Computed properties of Ti2GaAl3 (R-3m)

Ti2GaAl3 was built from Hf2GaAl3 (R-3m) by replacing Hf by Ti.

How was it computed?
The geometry is from r2SCAN (500 eV cutoff) under symmetry constraints. Values from PBEsol and the machine-learned potential PET-MAD-S 1.6 follow a separate relaxation.

Computing times, on virtual CPUs of a shared Intel Xeon server
Method | k-points | One run
r2SCAN | 9×9×9 | 1.9 min on 1 CPU
PBEsol | 9×9×9 | 91 s on 1 CPU
r2SCAN+SOC | 9×9×9 | 2.6 min on 1 CPU
HSE06 | 9×9×9 | 70 s on 6 CPUs
PET-MAD-S 1.6 | n/a | under 1 s on 1 CPU
PBEsol+DMFT (w2dynamics) | 10×10×10 | not given
One run is the wall time to compute the 6-atom cell from scratch, at fixed geometry with those k-points, plus any analysis of its bands, orbitals and charges, which differs between methods. DMFT's k-points and times are for primitive cells, which can have fewer atoms, and one run covers its bands and all the iterations of its loop.

Where are the atoms?
The crystal is trigonal (R-3m). Its primitive cell in extended XYZ format, in Å:
6
Lattice="2.56 1.478 4.126 -2.56 1.478 4.126 0 -2.956 4.126" pbc="T T T"
Al 0 -1.478 2.063
Al 1.28 0.739 2.063
Al -1.28 0.739 2.063
Ga 0 0 0
Ti 0 0 4.663
Ti 0 0 7.715

What is known of its stability?
At 0 K, r2SCAN finds no imaginary vibration at the zone centre.

What does the calculation predict?
Formation energy (eV/atom): r2SCAN gives −0.405, PBEsol gives −0.355, PET-MAD-S 1.6 gives −0.387
Volume per atom (Å³): r2SCAN gives 15.61, PBEsol gives 15.47, PET-MAD-S 1.6 gives 15.54
Bulk modulus (GPa): PBEsol gives 119, PET-MAD-S 1.6 gives 107
Shear modulus (GPa): PBEsol gives 96, PET-MAD-S 1.6 gives 91
Debye temperature from elasticity (K): PBEsol gives 616, PET-MAD-S 1.6 gives 598
Highest TO phonon at Γ (cm⁻¹): r2SCAN gives 546, PBEsol gives 542, PET-MAD-S 1.6 gives 554

It has no band gap in r2SCAN. It has none in HSE06 either. Dynamical mean-field theory (PBEsol+DMFT in w2dynamics; U = 3.7 eV and J = 0.57 eV on Ti d) describes the paramagnet at 600 K. Such results depend on U and J. The paramagnet is a semimetal, or has a gap too narrow to survive at this temperature. It has no large unscreened d moment.